Relaxed structures: Si2CN4

The amount of Ni in Si2CN4 was varied, by putting it in place of one Si atom in cells of 28 and 14 atoms. In each cell the atoms and the lattice relaxed.

Si2CN4 (Aea2), relaxed in r2SCAN:
{"group": "Aea2", "cell": {"a": 5.468, "b": 13.926, "c": 4.85}, "sites": [["C", "4a", 0, 0, 0.0486], ["N", "8b", 0.0285, 0.0856, 0.0548], ["N", "8b", 0.1257, 0.2281, 0.6541], ["Si", "8b", 0.0971, 0.2023, 0.9998]]}

Ni substituting for Si in Si2CN4 (Aea2), 12.5% Ni, spin-polarized, relaxed in r2SCAN:
28
Lattice="-5.5067 -0.367 -4.8916 5.5295 0.1011 -4.9073 -0.2922 -6.986 -2.6377" pbc="T T T"
C -0.273 -7.207 -12.243
Si -0.685 -3.019 -9.923
C -3.06 -7.269 -9.728
N -0.397 -1.349 -9.725
N 2.474 -5.897 -9.562
N -2.924 -6.091 -9.496
N 0.613 -3.89 -9.201
N -2.169 -3.446 -9.135
Si -2.372 -3.068 -7.459
Si 3.174 -2.887 -7.472
Ni 0.432 -4.403 -7.408
N -2.911 -1.465 -7.269
N 2.675 -1.276 -7.337
N -5.399 -6.181 -7.174
C 2.723 -0.092 -7.155
N 0.23 -6.165 -7.005
N -3.547 -4.102 -6.701
N 2.042 -3.835 -6.631
N -0.892 -3.307 -6.65
Si -3.396 -4.378 -4.999
Si 2.143 -4.118 -4.955
Si -0.715 -2.978 -4.998
N -0.554 -1.304 -4.766
C -0.01 -0.236 -4.598
N 0.598 -3.798 -4.221
N -2.19 -3.431 -4.218
Si 0.444 -4.153 -2.534
N -0.812 -3.199 -1.8

Ni substituting for Si in Si2CN4 (Aea2), 12.5% Ni, spin-polarized, relaxed in PBEsol:
28
Lattice="-5.5433 -0.2578 -4.9098 5.5586 0.0818 -4.9176 -0.2127 -7.0268 -2.5802" pbc="T T T"
C -0.203 -7.166 -12.209
Si -0.653 -2.963 -9.906
C -3.003 -7.212 -9.711
N -0.375 -1.288 -9.706
N 2.465 -5.883 -9.598
N 0.645 -3.837 -9.186
N -2.148 -3.384 -9.122
Ni 0.469 -4.358 -7.401
Si -2.344 -3.005 -7.44
Si 3.24 -2.88 -7.447
N -2.844 -1.387 -7.256
N 2.814 -1.249 -7.299
N -5.388 -6.099 -7.172
C 2.747 -0.051 -7.181
N 0.252 -6.111 -7.067
N -3.542 -4.019 -6.683
N 4.78 -3.144 -6.68
N 2.07 -3.799 -6.612
N -0.86 -3.28 -6.631
Si -3.399 -4.327 -4.978
Si -0.677 -2.974 -4.966
Si 2.177 -4.134 -4.94
N -0.486 -1.305 -4.704
N 2.587 -5.756 -4.625
C -0.007 -0.189 -4.627
N 0.634 -3.812 -4.194
N -2.163 -3.414 -4.188
Si 0.48 -4.177 -2.503

Ni substituting for Si in Si2CN4 (Aea2), 12.5% Ni, spin-polarized, relaxed in r2SCAN+rVV10:
28
Lattice="-5.4742 -0.4254 -4.8698 5.4974 0.1327 -4.8871 -0.3478 -6.9683 -2.646" pbc="T T T"
C -0.327 -7.213 -12.204
Si -0.705 -3.031 -9.899
C -3.103 -7.298 -9.691
N -0.417 -1.364 -9.687
N 2.487 -5.891 -9.513
N -2.897 -6.132 -9.445
N 0.583 -3.916 -9.181
Si 3.117 -2.866 -7.462
Ni 0.403 -4.418 -7.391
Si -2.392 -3.09 -7.447
N 2.563 -1.274 -7.302
N -2.97 -1.5 -7.236
N -5.4 -6.228 -7.141
C 2.703 -0.095 -7.11
N 0.168 -6.161 -6.937
N -3.54 -4.155 -6.694
N -0.903 -3.29 -6.652
N 2.016 -3.857 -6.63
Si -3.386 -4.415 -4.993
Si -0.735 -2.968 -5
Si 2.117 -4.11 -4.95
N -0.583 -1.294 -4.751
C -0.025 -0.239 -4.553
N 3.284 -3.036 -4.252
N 0.57 -3.798 -4.226
N -2.208 -3.43 -4.226
Si 0.417 -4.146 -2.541
N -0.831 -3.176 -1.818

Ni substituting for Si in Si2CN4 (Aea2), 25% Ni, spin-polarized, relaxed in r2SCAN:
14
Lattice="-0.0227 0.0812 4.9559 5.5591 0.329 -0.0226 0.4101 7.0115 2.5935" pbc="T T T"
N 0.533 0.963 0.39
Si 2.507 3.057 2.533
Si 5.17 4.504 2.52
C 2.713 0.24 2.644
N 2.886 1.422 2.809
N 5.381 6.164 2.819
C 5.951 7.241 2.853
N 0.962 3.363 3.232
N 3.705 4.025 3.32
Ni 0.767 2.836 5.034
Si 3.508 4.463 4.981
N 2.949 6.066 5.117
N 2.386 3.459 5.804
N 4.998 4.267 5.803

Ni substituting for Si in Si2CN4 (Aea2), 25% Ni, spin-polarized, relaxed in PBEsol (doubtful):
14
Lattice="-0.0316 0.0422 4.9462 5.5265 0.3211 -0.0352 0.3891 7.055 2.5316" pbc="T T T"
Si 2.479 3.061 2.503
Si 5.155 4.489 2.512
C 2.748 0.228 2.635
N 2.91 1.424 2.723
C 5.844 7.287 2.723
N 5.364 6.167 2.772
N 0.958 3.346 3.235
N 3.672 4.04 3.289
Si 3.454 4.461 4.948
Ni 0.732 2.802 5.032
N 2.975 6.083 5.123
N 0.371 1.067 5.188
N 2.322 3.452 5.76
N 4.951 4.201 5.775

Ni substituting for Si in Si2CN4 (Aea2), 25% Ni, spin-polarized, relaxed in r2SCAN+rVV10:
14
Lattice="-0.0181 0.039 4.9341 5.5175 0.4087 -0.0218 0.5112 6.9523 2.5241" pbc="T T T"
N 0.573 0.945 0.348
Si 2.564 3.04 2.479
Si 5.186 4.557 2.474
C 2.686 0.249 2.656
N 2.97 1.415 2.781
N 5.384 6.213 2.807
C 6.003 7.266 2.791
N 1.015 3.324 3.177
N 3.729 4.045 3.261
Si 3.524 4.447 4.927
Ni 0.824 2.773 4.969
N 2.914 6.03 5.107
N 2.445 3.387 5.73
N 5.026 4.291 5.734
